Ba3SrCu4Sb4 (C2/m)

Ba3SrCu4Sb4 was built from BaCuSb (P63/mmc) by replacing 25% of the Ba by Sr in an ordered pattern.

The DFT code relaxed the cell in r2SCAN, with the DFT code's soft PAW datasets, plane waves to 500 eV, Gaussian smearing of 0.1 eV. A copy was also relaxed with PBEsol and the machine-learned potential SevenNet-l3i5.

Computing times, on virtual CPUs of a shared AMD EPYC server
Method | k-points | One run
r2SCAN | 7×7×7 | 3.4 min on 2 CPUs
PBEsol | 7×7×7 | 2 min on 2 CPUs
r2SCAN+SOC | 7×7×7 | 2.6 min on 8 CPUs
HISS | 7×7×7 | 2 min on 16 CPUs
HSE06 | 7×7×7 | 1.7 min on 16 CPUs
SevenNet-l3i5 | n/a | under 1 s on 1 CPU
One run is the wall time to compute the 12-atom cell from scratch, at fixed geometry with those k-points, plus any analysis of its bands, orbitals and charges, which differs between methods.

The density of states is a broadened average over interpolated bands, and can be 20% or more from the value at the Fermi level itself.

data_Ba3SrCu4Sb4
_symmetry_space_group_name_H-M 'C2/m'
_symmetry_Int_Tables_number 12
_cell_length_a 20.446
_cell_length_b 4.575
_cell_length_c 7.924
_cell_angle_alpha 90
_cell_angle_beta 112.8
_cell_angle_gamma 90
loop_
_atom_site_label
_atom_site_fract_x
_atom_site_fract_y
_atom_site_fract_z
Cu1 0.1214 0 0.4535
Cu2 0.3779 0 0.0438
Sb1 0.6215 0 0.2852
Sb2 0.1235 0 0.793
Sr1 0 0 0
Ba1 0 0.5 0.5
Ba2 0.2505 0 0.2511

Formation energy (eV/atom): r2SCAN gives −0.835, PBEsol gives −0.701, SevenNet-l3i5 gives −0.712
Volume per atom (Å³): r2SCAN gives 28.47, PBEsol gives 27.32, SevenNet-l3i5 gives 28.82
Bulk modulus (GPa): SevenNet-l3i5 gives 42
Density of states within 0.4 eV of E_F (states/eV per atom): r2SCAN gives 0.17, PBEsol gives 0.23

It has no band gap in r2SCAN.

At 0 K, r2SCAN finds no imaginary vibration at the zone centre. Its r2SCAN energy of mixing from BaCuSb and SrCuSb in the P63/mmc structure is +5 meV/atom.